Orthorhombic TiMnB from first principles

This crystal was derived from NbMnB (Fmmm; itself made from W2B by substitution) by replacing Nb by Ti.

PBEsol: plane-wave DFT, gave the structure
PET-OMat-S: machine-learned potential, relaxed for itself
r2SCAN: meta-GGA DFT, at the PBEsol geometry

Computing times, on virtual CPUs of a shared Intel Xeon (Granite Rapids) server
Method | k-points | One run
PBEsol | 10×10×10 | 53 s on 1 CPU
r2SCAN | 10×10×10 | 2 min on 1 CPU
PET-OMat-S | n/a | under 1 s on 1 CPU
One run is the wall time to compute the 6-atom cell from scratch, at fixed geometry with those k-points, plus any analysis of its bands, orbitals and charges, which differs between methods.

A machine-learned potential finds that this structure, once disturbed, distorts and gains at least 21 meV per atom. The density of states is a broadened average over interpolated bands, and can be 20% or more from the value at the Fermi level itself. The properties listed below are for a state with no moment on Mn. The formation energy's elemental references include antiferromagnetic fcc Mn.

The crystal is orthorhombic (Fmmm). Its primitive cell in extended XYZ format, in Å:
6
Lattice="0 3.852 3.5652 2.1849 0 3.5652 2.1849 3.852 0" pbc="T T T"
B 1.092 1.926 1.783
B 3.277 5.778 5.348
Mn 2.185 2.558 3.565
Mn 2.185 5.146 3.565
Ti 2.185 3.852 1.169
Ti 2.185 3.852 5.962

Method | Formation energy (eV/atom) | Volume per atom (Å³) | Density of states at E_F (states/eV per atom)
PBEsol | −0.503 | 10.00 | 0.75
PET-OMat-S | −0.459 | 10.33 | n/a
r2SCAN | n/a | n/a | 0.69

It has no band gap in PBEsol, and the states at the Fermi level are mainly Mn d and Ti d.

At 0 K, PET-OMat-S finds it unstable, with imaginary vibration at the zone centre (down to 263i cm⁻¹).